Relaxed structures: YNbO4

Biaxial strain was applied to YNbO4 in the (100) plane. Positive strain is tensile. Indices refer to the conventional cell of the ordered crystal (I-4m2). The atoms and the rest of the lattice relaxed, so that the only stress is the imposed one.

YNbO4 (I-4m2), -1.2% biaxial strain in the (100) plane, relaxed in PBEsol (VASP):
{"group": "Imm2", "cell": {"a": 3.944, "b": 4.025, "c": 10.81}, "sites": [["Nb", "2a", 0, 0, 0.9991], ["O", "2a", 0, 0, 0.1799], ["O", "2a", 0, 0, 0.8194], ["O", "2b", 0, 0.5, 0.5246], ["O", "2b", 0, 0.5, 0.9746], ["Y", "2b", 0, 0.5, 0.7524]]}

YNbO4 (I-4m2), +1.2% biaxial strain in the (100) plane, relaxed in PBEsol (VASP):
{"group": "Imm2", "cell": {"a": 3.959, "b": 4.04, "c": 11.072}, "sites": [["Nb", "2a", 0, 0, 0.9991], ["O", "2a", 0, 0, 0.1774], ["O", "2a", 0, 0, 0.8223], ["O", "2b", 0, 0.5, 0.5253], ["O", "2b", 0, 0.5, 0.9734], ["Y", "2b", 0, 0.5, 0.7526]]}

YNbO4 (I-4m2), +2.4% biaxial strain in the (100) plane, relaxed in PBEsol (VASP):
{"group": "Imm2", "cell": {"a": 3.928, "b": 4.088, "c": 11.204}, "sites": [["Nb", "2a", 0, 0, 0.9983], ["O", "2a", 0, 0, 0.1761], ["O", "2a", 0, 0, 0.8235], ["O", "2b", 0, 0.5, 0.5247], ["O", "2b", 0, 0.5, 0.9722], ["Y", "2b", 0, 0.5, 0.7552]]}

YNbO4 (I-4m2), +2.4% biaxial strain in the (100) plane, other dimensions held, relaxed in PBEsol (VASP):
{"group": "Imm2", "cell": {"a": 3.992, "b": 4.088, "c": 11.204}, "sites": [["Nb", "2a", 0, 0, 0.9991], ["O", "2a", 0, 0, 0.1763], ["O", "2a", 0, 0, 0.8236], ["O", "2b", 0, 0.5, 0.5249], ["O", "2b", 0, 0.5, 0.9729], ["Y", "2b", 0, 0.5, 0.7533]]}
